Relaxed structures: MnCo2Sn

The amount of Ga in MnCo2Sn was varied, by putting it in place of one Co atom in cells of 32, 16 and 8 atoms. In each cell the atoms and the lattice relaxed.

MnCo2Sn (Fm-3m), spin-polarized, relaxed in WC (Quantum ESPRESSO):
{"group": "Fm-3m", "cell": {"a": 5.902}, "sites": [["Co", "8c", 0.25, 0.25, 0.25], ["Mn", "4a", 0, 0, 0], ["Sn", "4b", 0, 0, 0.5]]}

Ga substituting for Co in MnCo2Sn (Fm-3m), 6.25% Ga, spin-polarized, relaxed in PBEsol (our DFT code):
{"group": "F-43m", "cell": {"a": 11.868}, "sites": [["Co", "4b", 0, 0, 0.5], ["Co", "4c", 0.25, 0.25, 0.25], ["Co", "4d", 0.25, 0.25, 0.75], ["Co", "24f", 0, 0, 0.2481], ["Co", "24g", 0.001, 0.25, 0.25], ["Ga", "4a", 0, 0, 0], ["Mn", "16e", 0.1237, 0.1237, 0.6237], ["Mn", "16e", 0.1262, 0.1262, 0.1262], ["Sn", "16e", 0.1246, 0.1246, 0.3754], ["Sn", "16e", 0.1296, 0.1296, 0.8704]]}

Ga substituting for Co in MnCo2Sn (Fm-3m), 6.25% Ga, spin-polarized, relaxed in r2SCAN (VASP):
{"group": "F-43m", "cell": {"a": 12.023}, "sites": [["Co", "4b", 0, 0, 0.5], ["Co", "4c", 0.25, 0.25, 0.25], ["Co", "4d", 0.25, 0.25, 0.75], ["Co", "24f", 0, 0, 0.2465], ["Co", "24g", 0.001, 0.25, 0.25], ["Ga", "4a", 0, 0, 0], ["Mn", "16e", 0.1238, 0.1238, 0.6238], ["Mn", "16e", 0.1293, 0.1293, 0.1293], ["Sn", "16e", 0.1241, 0.1241, 0.3759], ["Sn", "16e", 0.1309, 0.1309, 0.8691]]}

Ga substituting for Co in MnCo2Sn (Fm-3m), 12.5% Ga, spin-polarized, relaxed in PBEsol (our DFT code):
{"group": "P-43m", "cell": {"a": 5.97}, "sites": [["Co", "1b", 0.5, 0.5, 0.5], ["Co", "3c", 0, 0.5, 0.5], ["Co", "3d", 0, 0, 0.5], ["Ga", "1a", 0, 0, 0], ["Mn", "4e", 0.2506, 0.2506, 0.7494], ["Sn", "4e", 0.2584, 0.2584, 0.2584]]}

Ga substituting for Co in MnCo2Sn (Fm-3m), 12.5% Ga, spin-polarized, relaxed in r2SCAN (VASP):
{"group": "P-43m", "cell": {"a": 6.051}, "sites": [["Co", "1b", 0.5, 0.5, 0.5], ["Co", "3c", 0, 0.5, 0.5], ["Co", "3d", 0, 0, 0.5], ["Ga", "1a", 0, 0, 0], ["Mn", "4e", 0.2537, 0.2537, 0.7463], ["Sn", "4e", 0.2594, 0.2594, 0.2594]]}

Ga substituting for Co in MnCo2Sn (Fm-3m), 25% Ga, spin-polarized, relaxed in PBEsol (our DFT code):
8
Lattice="-2.9911 0 2.9911 -2.9911 0 -2.9911 0 -6.1583 0" pbc="T T T"
Ga -1.496 -4.619 -1.496
Co -1.496 -1.54 -1.496
Mn -2.991 -3.071 0
Sn 0 -2.952 0
Sn -2.991 -0.127 0
Mn 0 -0.008 0
Co -1.496 -4.619 1.496
Co -1.496 -1.54 1.496

Ga substituting for Co in MnCo2Sn (Fm-3m), 25% Ga, spin-polarized, relaxed in WC (Quantum ESPRESSO):
8
Lattice="-2.9857 0 2.9857 -2.9857 0 -2.9857 0 -6.2063 0" pbc="T T T"
Ga -1.493 -4.655 -1.493
Co -1.493 -1.552 -1.493
Mn -2.986 -3.087 0
Sn 0 -2.971 0
Sn -2.986 -0.132 0
Mn 0 -0.016 0
Co -1.493 -4.655 1.493
Co -1.493 -1.552 1.493

Ga substituting for Co in MnCo2Sn (Fm-3m), 25% Ga, spin-polarized, relaxed in r2SCAN (VASP):
8
Lattice="-2.9786 0 2.9786 -2.9786 0 -2.9786 0 -6.5631 0" pbc="T T T"
Ga -1.489 -4.922 -1.489
Co -1.489 -1.641 -1.489
Mn -2.979 -3.199 0
Sn 0 -3.108 0
Sn -2.979 -0.174 0
Mn 0 -0.082 0
Co -1.489 -4.922 1.489
Co -1.489 -1.641 1.489

Ga substituting for Co in MnCo2Sn (Fm-3m), 25% Ga, spin-polarized, relaxed in HSE06 (our DFT code):
8
Lattice="-3.0137 0 3.0137 -3.0137 0 -3.0137 0 -6.7632 0" pbc="T T T"
Ga -1.507 -5.072 -1.507
Co -1.507 -1.691 -1.507
Mn -3.014 -3.242 0
Sn 0 -3.191 0
Sn -3.014 -0.19 0
Mn 0 -0.139 0
Co -1.507 -5.072 1.507
Co -1.507 -1.691 1.507

Ga substituting for Co in MnCo2Sn (Fm-3m), 25% Ga, spin-polarized, relaxed in HSE12 (our DFT code) (doubtful):
8
Lattice="-3.1696 0 3.1696 -3.1696 0 -3.1696 0 -6.2573 0" pbc="T T T"
Ga -1.585 -4.693 -1.585
Co -1.585 -1.564 -1.585
Mn -3.17 -3.004 0
Sn 0 -3.015 0
Sn -3.17 -0.114 0
Mn 0 -0.124 0
Co -1.585 -4.693 1.585
Co -1.585 -1.564 1.585
